Relaxed structures: InAl3PAs3

In InAl3PAs3, one In atom in 4 was replaced by Ti or Cd. All runs used one cell of 32 atoms, in which the atoms and the lattice relaxed.

InAl3PAs3 (R3m), relaxed in r2SCAN:
{"group": "R3m", "cell": {"a": 4.057, "c": 39.697}, "sites": [["Al", "3a", 0, 0, 0.0007], ["Al", "3a", 0, 0, 0.4983], ["Al", "3a", 0, 0, 0.7494], ["As", "3a", 0, 0, 0.1849], ["As", "3a", 0, 0, 0.4363], ["As", "3a", 0, 0, 0.6875], ["In", "3a", 0, 0, 0.2514], ["P", "3a", 0, 0, 0.9414]]}

Ti substituting for In in InAl3PAs3 (R3m), 1 in 4, spin-polarized, relaxed in r2SCAN:
{"group": "R3m", "cell": {"a": 8.08, "c": 39.707}, "sites": [["Al", "3a", 0, 0, 0.2507], ["Al", "3a", 0, 0, 0.5017], ["Al", "3a", 0, 0, 0.9993], ["Al", "9b", 0.0015, 0.5007, 0.5016], ["Al", "9b", 0.1667, 0.3333, 0.5838], ["Al", "9b", 0.1673, 0.3345, 0.3328], ["As", "3a", 0, 0, 0.3129], ["As", "3a", 0, 0, 0.5636], ["As", "3a", 0, 0, 0.8134], ["As", "9b", 0.0001, 0.5001, 0.8151], ["As", "9b", 0.1667, 0.3334, 0.8969], ["As", "9b", 0.1668, 0.3335, 0.6457], ["In", "9b", 0.1671, 0.3341, 0.082], ["P", "3a", 0, 0, 0.0585], ["P", "9b", 0.1735, 0.347, 0.3924], ["Ti", "3a", 0, 0, 0.749]]}

Ti substituting for In in InAl3PAs3 (R3m), 1 in 4, spin-polarized, relaxed in PBEsol:
{"group": "R3m", "cell": {"a": 8.066, "c": 39.599}, "sites": [["Al", "3a", 0, 0, 0.0015], ["Al", "3a", 0, 0, 0.4994], ["Al", "3a", 0, 0, 0.7508], ["Al", "9b", 0, 0.5, 0.7505], ["Al", "9b", 0.0013, 0.5007, 0.0014], ["Al", "9b", 0.1674, 0.3349, 0.833], ["As", "3a", 0, 0, 0.0635], ["As", "3a", 0, 0, 0.3131], ["As", "3a", 0, 0, 0.8131], ["As", "9b", 0.0001, 0.5, 0.3149], ["As", "9b", 0.1667, 0.3334, 0.3968], ["As", "9b", 0.1668, 0.3336, 0.1458], ["In", "9b", 0.1672, 0.3344, 0.5818], ["P", "3a", 0, 0, 0.5587], ["P", "9b", 0.1747, 0.3493, 0.8927], ["Ti", "3a", 0, 0, 0.2492]]}

Cd substituting for In in InAl3PAs3 (R3m), 1 in 4, relaxed in r2SCAN:
{"group": "R3m", "cell": {"a": 8.088, "c": 39.878}, "sites": [["Al", "3a", 0, 0, 0.2495], ["Al", "3a", 0, 0, 0.5006], ["Al", "3a", 0, 0, 0.9985], ["Al", "9b", 0.0002, 0.5001, 0.2495], ["Al", "9b", 0.1672, 0.3343, 0.8338], ["Al", "9b", 0.1679, 0.3359, 0.3315], ["As", "3a", 0, 0, 0.188], ["As", "3a", 0, 0, 0.6846], ["As", "3a", 0, 0, 0.9366], ["As", "9b", 0.0007, 0.5003, 0.9364], ["As", "9b", 0.1667, 0.3334, 0.5211], ["As", "9b", 0.1669, 0.3339, 0.0184], ["Cd", "3a", 0, 0, 0.7498], ["In", "9b", 0.0024, 0.5012, 0.7513], ["P", "3a", 0, 0, 0.4414], ["P", "9b", 0.0018, 0.5009, 0.4418]]}

Cd substituting for In in InAl3PAs3 (R3m), 1 in 4, relaxed in PBEsol:
{"group": "R3m", "cell": {"a": 8.076, "c": 39.768}, "sites": [["Al", "3a", 0, 0, 0.0014], ["Al", "3a", 0, 0, 0.4995], ["Al", "3a", 0, 0, 0.7505], ["Al", "9b", 0.001, 0.5005, 0.4997], ["Al", "9b", 0.0028, 0.5014, 0.0017], ["Al", "9b", 0.1668, 0.3335, 0.0839], ["As", "3a", 0, 0, 0.0634], ["As", "3a", 0, 0, 0.3149], ["As", "3a", 0, 0, 0.8121], ["As", "9b", 0.0002, 0.5001, 0.8124], ["As", "9b", 0.0006, 0.5003, 0.3147], ["As", "9b", 0.167, 0.3339, 0.3969], ["Cd", "3a", 0, 0, 0.2498], ["In", "9b", 0.1681, 0.3361, 0.5819], ["P", "3a", 0, 0, 0.5589], ["P", "9b", 0.1682, 0.3365, 0.8919]]}

Cd substituting for In in InAl3PAs3 (R3m), 1 in 4, relaxed in HSE06:
{"group": "R3m", "cell": {"a": 8.086, "c": 39.954}, "sites": [["Al", "3a", 0, 0, 0.0006], ["Al", "3a", 0, 0, 0.4984], ["Al", "3a", 0, 0, 0.7495], ["Al", "9b", 0.0002, 0.5001, 0.7495], ["Al", "9b", 0.1672, 0.3345, 0.3338], ["Al", "9b", 0.168, 0.336, 0.8314], ["As", "3a", 0, 0, 0.1847], ["As", "3a", 0, 0, 0.4366], ["As", "3a", 0, 0, 0.6881], ["As", "9b", 0.0007, 0.5004, 0.4364], ["As", "9b", 0.1667, 0.3334, 0.0211], ["As", "9b", 0.167, 0.3339, 0.5185], ["Cd", "3a", 0, 0, 0.2498], ["In", "9b", 0.0022, 0.5011, 0.2512], ["P", "3a", 0, 0, 0.9414], ["P", "9b", 0.0012, 0.5006, 0.9418]]}
